Computed properties of HfZrGeSi (P4/mmm)

HfZrGeSi was built from HfZrCSi (P4/mmm; itself made from HfZrC2 by substitution) by replacing C by Ge.

Structure relaxed by PBEsol in a DFT program. Relaxed separately: the machine-learned potential MACE-MPA-0.

Computing times, on virtual CPUs of a shared Intel Xeon (Granite Rapids) server
Method | k-points | One run
PBEsol | 10×10×7 | 29 s on 1 CPU
r2SCAN | 10×10×7 | 52 s on 1 CPU
MACE-MPA-0 | n/a | under 1 s on 1 CPU
One run is the wall time to compute the 4-atom cell from scratch, at fixed geometry with those k-points, plus any analysis of its bands, orbitals and charges, which differs between methods.

The plasma energy is the unscreened one, from the bands' slopes on the Fermi surface, which was sampled on a fine grid of its own, and not on the k-mesh. It is not the plasmon's energy, which is shifted by transitions between bands. Among metals that have been measured, Drude fits to optical data mostly come within 10% of such values for simple and noble metals. They are up to about 40% lower for transition metals and their compounds, and lower still for strongly correlated ones. The mean over directions is a root mean square. Spin-orbit coupling can matter with Hf: in tests on metals with 5d elements, it lowered the plasma energy by 5% typically and 17% at most. The resistivity is only the part that phonons cause in a perfect, ordered crystal, by the Boltzmann equation with harmonic phonons and no thermal expansion. In tests, half of 39 compounds measured 1.2 to 2 times PBEsol's, in part from their defects. A third measured more, carbides often several times as much, and a few somewhat less. Spin-orbit coupling is left out, and can matter with Hf: in tests with Ta, W, Re, Ir and Pt, leaving it out put the resistivity 4 to 36% low. The mean over directions is the inverse of the mean conductivity, and is near a polycrystal's value.

The crystal is tetragonal (P4/mmm). Its primitive cell in POSCAR format:
HfZrGeSi
1.0
3.7871 0 0
0 3.7871 0
0 0 5.3532
Ge Si Zr Hf
1 1 1 1
Direct
0 0 0.5
0.5 0.5 0
0.5 0.5 0.5
0 0 0

Method | Formation energy (eV/atom) | Volume per atom (Å³) | Resistivity from phonons at 300 K (mean over directions), in μΩ cm | Drude plasma energy (mean over directions), in eV
PBEsol | −0.701 | 19.19 | 35.5 | 2.59
MACE-MPA-0 | −0.643 | 19.69 | n/a | n/a

It has no band gap in PBEsol.

At 0 K, PBEsol finds no imaginary vibration in a supercell of 72 atoms.